Tetragonal Cs2MgI4 from first principles

The starting structure is a calculated one from the Alexandria database (agm001074702).

How was it computed?
Our DFT code relaxed the cell in r2SCAN, with our DFT code's soft PAW datasets, plane waves to 500 eV, Gaussian smearing of 0.02 eV. That geometry also served for the hybrid HSE06 (our DFT code). A copy was also relaxed with PBEsol (VASP).

Computing times, on virtual CPUs of a shared AMD EPYC server
Method | k-points | One run
r2SCAN (our DFT code) | 4×4×4 | 38 s on 1 CPU
PBEsol (VASP) | 4×4×4 | not given
LAK (VASP) | 4×4×4 | not given
TASK (VASP) | 4×4×4 | not given
ωB97X (VASP) | 3×3×3 | not given
HSE06 (our DFT code) | 3×3×3 | 25 s on 2 CPUs
HSE06+BSE (VASP) | 4×4×4 | not given
One run is the wall time to compute the 7-atom cell from scratch, at fixed geometry with those k-points, plus any analysis of its bands, orbitals and charges, which differs between methods. The time of a method with +BSE in its name includes its semilocal bands and screening, but not the run whose gap it borrows.

Spin-orbit coupling is left out of the properties listed below, though the crystal holds I. The formation energy's elemental references include the I2 molecule.

Where are the atoms?
The crystal is tetragonal (I4/mmm). Its primitive cell in POSCAR format:
Cs2MgI4
1.0
0 -5.8786 0
-5.8786 0 0
2.9393 -2.9393 -9.4731
Mg I Cs
1 4 2
Direct
0 0 0
0.5 0 0
0 0.5 0
0.1547 0.8453 0.6906
0.8453 0.1547 0.3094
0.3593 0.6407 0.2813
0.6407 0.3593 0.7187

What does the calculation predict?
Band gap (eV): r2SCAN gives 3.23, HSE06 gives 3.52, PBEsol gives 2.67
Formation energy (eV/atom): r2SCAN gives −1.687, PBEsol gives −1.522
Volume per atom (Å³): r2SCAN gives 46.77, PBEsol gives 44.65
Mean static permittivity: r2SCAN gives 8.3, PBEsol gives 8.9

In r2SCAN the gap is indirect; the valence edge is mainly I p. ωB97X typically makes a semiconductor's gap 4.2 eV too wide. The hybrid ωB97X in the program VASP disagrees on the band gap, giving 8.02 eV. BLYP in our DFT code disagrees on the volume per atom, giving 52.23 Å³. Excitons were added by the Bethe-Salpeter equation (HSE06+BSE, in VASP), on r2SCAN bands moved rigidly to the gap of HSE06. In tests, such excitons' binding energies lay 10 to 90% above those of published calculations. The ions are held still. In a polar crystal their screening weakens the real binding, at times severalfold if it is well under 1 eV. The equation's k-mesh and limited bands can put its refractive index 5% off, or 10% near the absorption edge. HSE06's gap is often 1 to 3 eV too narrow in a wide-gap crystal, and about 1 eV in a thin film, which puts the excitons too low by as much, and an index up to 15% too high. In HSE06+BSE, the lowest direct exciton's binding energy is 0.82 eV, the lowest bright exciton's energy is 2.98 eV and the mean refractive index at 589 nm is 2.08. The binding energy counts from the smallest direct gap, and that exciton is bright.

What is known of its stability?
At 0 K, r2SCAN finds no imaginary vibration at the zone centre, though BLYP in our DFT code finds it unstable, with imaginary vibration at the zone centre (down to 25i cm⁻¹).